Computed properties of Pt10GaPb (Pmmm)

Pt10GaPb was derived from Pt5Sn (Cmmm) by making a 1 + 1 superlattice of Sn and Pb (010) planes, then replacing Sn by Ga.

Method
r2SCAN: meta-GGA DFT, gave the structure
HSE06: hybrid DFT, relaxed for itself
PBEsol: plane-wave DFT, relaxed for itself

Computing times, on virtual CPUs of a shared Intel Xeon server
Method | k-points | One run
r2SCAN | 8×8×3 | 3.6 min on 1 CPU
PBEsol | 8×8×3 | 2.2 min on 1 CPU
r2SCAN+rVV10 | 8×8×3 | 2.5 min on 1 CPU
HSE06 | 8×8×3 | 3.9 min on 8 CPUs
HISS | 8×8×3 | 2.7 min on 8 CPUs
One run is the wall time to compute the 12-atom cell from scratch, at fixed geometry with those k-points, plus any analysis of its bands, orbitals and charges, which differs between methods.

HSE06 tends to make a metal's bands too wide and its moments too large, so a GGA is often nearer to measurement. The density of states is a broadened average over interpolated bands, and can be 20% or more from the value at the Fermi level itself.

Properties
Formation energy (eV/atom): r2SCAN gives −0.161, HSE06 gives −0.255, PBEsol gives −0.141
Volume per atom (Å³): r2SCAN gives 15.80, HSE06 gives 15.65, PBEsol gives 15.54
Bulk modulus (GPa): r2SCAN gives 226, PBEsol gives 239
Density of states within 0.4 eV of E_F (states/eV per atom): r2SCAN gives 0.77, HSE06 gives 0.58, PBEsol gives 0.82
Shear modulus (GPa): r2SCAN gives 47, PBEsol gives 54
Debye temperature from elasticity (K): r2SCAN gives 210, PBEsol gives 222

It has no band gap in r2SCAN, and the states at the Fermi level are mainly Pt d. It has none in HSE06 or HISS either.

Stability
At 0 K, PBEsol finds no imaginary vibration at the zone centre.

Structure
The crystal is orthorhombic (Pmmm). Its primitive cell in extended XYZ format, in Å:
12
Lattice="3.9373 0 0 0 4.0136 0 0 0 11.9968" pbc="T T T"
Pb 1.969 2.007 0
Ga 1.969 0 5.998
Pt 0 0 0
Pt 0 2.007 5.998
Pt 0 0 4.102
Pt 0 2.007 9.835
Pt 0 2.007 2.162
Pt 0 0 7.895
Pt 1.969 0 2.093
Pt 1.969 2.007 7.841
Pt 1.969 2.007 4.156
Pt 1.969 0 9.904